Relaxed structures: TiMo4

Films of TiMo4 with (110) faces were cut to different thicknesses. Each has the bulk's composition, and bare surfaces. Indices refer to the conventional cell of the ordered crystal (I4/m). On the cubic axes of the simpler crystal in which Ti and Mo aren't told apart, (110) is of the type {310}. The in-plane lattice was held at the bulk's, and all atoms relaxed.

TiMo4 (I4/m), relaxed in PBE (Quantum ESPRESSO):
{"group": "I4/m", "cell": {"a": 7.067, "c": 3.152}, "sites": [["Mo", "8h", 0.1025, 0.6969, 0], ["Ti", "2b", 0, 0, 0.5]]}

The (110) surface of TiMo4 (I4/m), 5.0 Å film, relaxed in PBE (Quantum ESPRESSO):
5
Lattice="5.2399 0.0002 0 -0.9481 3.0059 0 0 0 17.0553" pbc="T T F"
Mo 0.637 1.853 6.684
Mo 2.777 0.876 7.508
Ti 0 0 8.528
Mo 1.515 2.13 9.548
Mo 3.654 1.153 10.371

The (110) surface of TiMo4 (I4/m), 10.0 Å film, relaxed in PBE (Quantum ESPRESSO):
10
Lattice="5.2399 0.0002 0 -0.9481 3.0059 0 0 0 22.0559" pbc="T T F"
Mo 0.646 1.856 6.699
Mo 2.767 0.873 7.504
Ti 0.008 0.002 8.52
Mo 1.463 2.114 9.543
Mo 3.819 1.205 10.549
Mo 0.946 0.299 11.507
Mo 2.354 2.395 12.513
Ti 4.758 1.501 13.536
Mo 1.998 0.63 14.552
Mo 3.172 2.653 15.357

The (110) surface of TiMo4 (I4/m), 15.0 Å film, relaxed in PBE (Quantum ESPRESSO):
15
Lattice="5.2399 0.0002 0 -0.9481 3.0059 0 0 0 27.0565" pbc="T T F"
Mo 0.631 1.851 6.702
Mo 2.761 0.871 7.505
Ti 4.286 3.004 8.515
Mo 1.448 2.109 9.547
Mo 3.801 1.199 10.567
Mo 0.941 0.297 11.513
Mo 2.352 2.394 12.526
Ti -0.474 1.503 13.528
Mo 1.94 0.612 14.53
Mo 3.351 2.709 15.543
Mo 0.491 1.807 16.489
Mo 2.844 0.897 17.509
Ti 0.006 0.002 18.542
Mo 1.531 2.135 19.552
Mo 3.661 1.155 20.354
